Computed properties of Hf2VPtSe6Te2 (Pm)

This crystal was derived from HfPtSe3Te (Pm; itself made from PtSe2 by substitution) by replacing 50% of the Pt by V in an ordered pattern.

The geometry is from r2SCAN+D3(BJ) (VASP, 500 eV cutoff) under symmetry constraints. Single-point runs followed with mTASK (VASP). Values from rev-vdW-DF2 (VASP) follow a separate relaxation.

Computing times, on virtual CPUs of a shared Intel Xeon server
Method | k-points | One run
r2SCAN+D3(BJ) (VASP) | 5×8×3 | not given
r2SCAN+D3(BJ) (GPAW) | 5×8×3 | 8.3 min on 8 CPUs
rev-vdW-DF2 (VASP) | 5×8×3 | not given
mTASK (VASP) | 5×8×3 | not given
HSE06+D3(BJ) (VASP) | 3×4×2 | not given
PBEsol+DMFT (w2dynamics) | 10×6×4 | not given
One run is the wall time to compute the 12-atom cell from scratch, at fixed geometry with those k-points, plus any analysis of its bands, orbitals and charges, which differs between methods. DMFT's k-points and times are for primitive cells, which can have fewer atoms, and one run covers its bands and all the iterations of its loop.

r2SCAN+D3(BJ) tends to overstate a metal's moments. mTASK is a more strongly nonlocal form of the meta-GGA TASK, made for the gaps of low-dimensional materials. The density of states is a broadened average over interpolated bands, and can be 20% or more from the value at the Fermi level itself. The spins were started parallel, and another order may lie lower.

Monoclinic, Pm (No. 6), with a = 6.269 Å, b = 3.761 Å, c = 12.524 Å, β = 90.6°
Se 1a (0.766, 0, 0.1729), 1b (0.246, 1/2, 0.0823), 1a (0.244, 0, 0.3194), 1b (0.246, 1/2, 0.5981), 1b (0.739, 1/2, 0.9164), 1a (0.243, 0, 0.8332)
Te 1b (0.725, 1/2, 0.4136), 1a (0.754, 0, 0.6756)
Hf 1a (0.994, 0, 0.9972), 1a (0.035, 0, 0.4903)
V 1b (0.006, 1/2, 0.2396)
Pt 1b (0.001, 1/2, 0.7612)

Formation energy (eV/atom): r2SCAN+D3(BJ) gives −0.943, rev-vdW-DF2 gives −0.787
Spin moment per atom (μB): r2SCAN+D3(BJ) gives 0.12, rev-vdW-DF2 gives 0.10, mTASK gives 0.11
Volume per atom (Å³): r2SCAN+D3(BJ) gives 24.61, rev-vdW-DF2 gives 24.29
Density of states within 0.4 eV of E_F (states/eV per atom): r2SCAN+D3(BJ) gives 0.33, rev-vdW-DF2 gives 0.41, mTASK gives 0.29

It has no band gap in r2SCAN+D3(BJ), and the states at the Fermi level are mainly V d and Se p. Dynamical mean-field theory (PBEsol+DMFT in w2dynamics; U = 4.9 eV and J = 0.64 eV on V d; a static U of 3 eV on Se p and 2 eV on Te p) describes the paramagnet at 600 K. Such results depend on U and J, and some true Mott insulators stay metals. The paramagnet is a metal whose quasiparticles are damped, so its mass enhancement is rough. It has a mass enhancement of 2.6 and unscreened d moments of up to 1.7 μB.